Relaxed structures: CrFe2Al

In CrFe2Al, one Cr atom in 8 was replaced by Ti or W. All runs used one cell of 32 atoms, in which the atoms and the lattice relaxed.

Ti substituting for Cr in CrFe2Al (P4/mmm), 1 in 8, spin-polarized, relaxed in PBEsol:
{"group": "I4/mmm", "cell": {"a": 7.864, "c": 11.417}, "sites": [["Al", "4d", 0, 0.5, 0.25], ["Al", "4e", 0, 0, 0.2483], ["Al", "8f", 0.25, 0.25, 0.25], ["Cr", "2b", 0, 0, 0.5], ["Cr", "4c", 0, 0.5, 0], ["Cr", "8h", 0.2418, 0.2418, 0.5], ["Fe", "16n", 0, 0.2494, 0.378], ["Fe", "16n", 0, 0.2545, 0.1197], ["Ti", "2a", 0, 0, 0]]}

Ti substituting for Cr in CrFe2Al (P4/mmm), 1 in 8, spin-polarized, relaxed in r2SCAN (doubtful):
{"group": "I4/mmm", "cell": {"a": 8.109, "c": 11.349}, "sites": [["Al", "4d", 0, 0.5, 0.25], ["Al", "4e", 0, 0, 0.2542], ["Al", "8f", 0.25, 0.25, 0.25], ["Cr", "2b", 0, 0, 0.5], ["Cr", "4c", 0, 0.5, 0], ["Cr", "8h", 0.2465, 0.2465, 0.5], ["Fe", "16n", 0, 0.2549, 0.1196], ["Fe", "16n", 0, 0.2563, 0.3812], ["Ti", "2a", 0, 0, 0]]}

W substituting for Cr in CrFe2Al (P4/mmm), 1 in 8, spin-polarized, relaxed in PBEsol:
{"group": "I4/mmm", "cell": {"a": 7.837, "c": 11.547}, "sites": [["Al", "4d", 0, 0.5, 0.25], ["Al", "4e", 0, 0, 0.248], ["Al", "8f", 0.25, 0.25, 0.25], ["Cr", "2b", 0, 0, 0.5], ["Cr", "4c", 0, 0.5, 0], ["Cr", "8h", 0.237, 0.237, 0.5], ["Fe", "16n", 0, 0.2496, 0.3757], ["Fe", "16n", 0, 0.2549, 0.1198], ["W", "2a", 0, 0, 0]]}

W substituting for Cr in CrFe2Al (P4/mmm), 1 in 8, spin-polarized, relaxed in r2SCAN (doubtful):
{"group": "I4/mmm", "cell": {"a": 8.069, "c": 11.405}, "sites": [["Al", "4d", 0, 0.5, 0.25], ["Al", "4e", 0, 0, 0.2535], ["Al", "8f", 0.25, 0.25, 0.25], ["Cr", "2b", 0, 0, 0.5], ["Cr", "4c", 0, 0.5, 0], ["Cr", "8h", 0.2462, 0.2462, 0.5], ["Fe", "16n", 0, 0.2529, 0.121], ["Fe", "16n", 0, 0.2531, 0.3799], ["W", "2a", 0, 0, 0]]}
